Relaxed structures: Mo3Ga

In Mo3Ga, every Mo atom was replaced by V or W. Each began in the structure of Mo3Ga, and the atoms and the lattice relaxed within its symmetry.

V3Ga (Pm-3n), held on the lattice of Mo3Ga, spin-polarized, relaxed in r2SCAN (VASP):
{"group": "Pm-3n", "cell": {"a": 4.946}, "sites": [["Ga", "2a", 0, 0, 0], ["V", "6c", 0, 0.5, 0.25]]}

V3Ga (Pm-3n), held on the lattice of Mo3Ga, spin-polarized, relaxed in PBEsol (VASP):
{"group": "Pm-3n", "cell": {"a": 4.916}, "sites": [["Ga", "2a", 0, 0, 0], ["V", "6c", 0, 0.5, 0.25]]}
